Monoclinic Al6AsP2Sb3 from first principles

This crystal was modelled from Al2AsSb (R3m; itself made from AlAs by substitution) by replacing 66.7% of the As by P in an ordered pattern.

Method
Our DFT code relaxed the cell in PBE, with our DFT code's soft PAW datasets, plane waves to 420 eV, Gaussian smearing of 0.02 eV. That geometry also served for the hybrid HSE06@PBE (GPAW). A copy was also relaxed with the machine-learned potential SevenNet-l3i5.

Computing times, on virtual CPUs of a shared Intel Xeon (Granite Rapids) server
Method | k-points | One run
PBE (our DFT code) | 4×4×4 | 2.2 min on 1 CPU
r2SCAN+rVV10 (VASP) | 4×4×4 | not given
HSE06@PBE (GPAW) | 2×2×2 | not given
SevenNet-l3i5 | n/a | under 1 s on 1 CPU
One run is the wall time to compute the 12-atom cell from scratch, at fixed geometry with those k-points, plus any analysis of its bands, orbitals and charges, which differs between methods.

The formation energy's elemental references include orthorhombic P.

Structure
The crystal is monoclinic (Cm). Its primitive cell in POSCAR format:
Al6AsP2Sb3
1.0
6.2524 -3.6095 -0.0007
0 7.2189 0.0013
0 -2.4051 6.8366
Al P As Sb
6 2 1 3
Direct
0.0095 0.0155 0.0204
0.3238 0.6726 0.0204
0.6667 0.3323 0.0199
0.9996 0.4913 0.4744
0.3338 0.1584 0.4744
0.6667 0.828 0.4848
0.9992 0.3742 0.124
0.3342 0.0417 0.124
0.6667 0.708 0.1235
0.0029 0.8768 0.6281
0.3304 0.5406 0.6281
0.6667 0.2105 0.6281

Properties
Property | Method and value
Band gap (eV) | PBE gives 0.38, HSE06@PBE gives 1.00
Formation energy (eV/atom) | PBE gives −0.310, SevenNet-l3i5 gives −0.321
Volume per atom (Å³) | PBE gives 25.72, SevenNet-l3i5 gives 25.84
Bulk modulus (GPa) | PBE gives 60, SevenNet-l3i5 gives 58

In PBE the gap is direct in this ordered cell; the valence edge is mainly Sb p; the conduction edge is mainly Al s and P s.

Stability
At 0 K, PBE finds no imaginary vibration at the zone centre.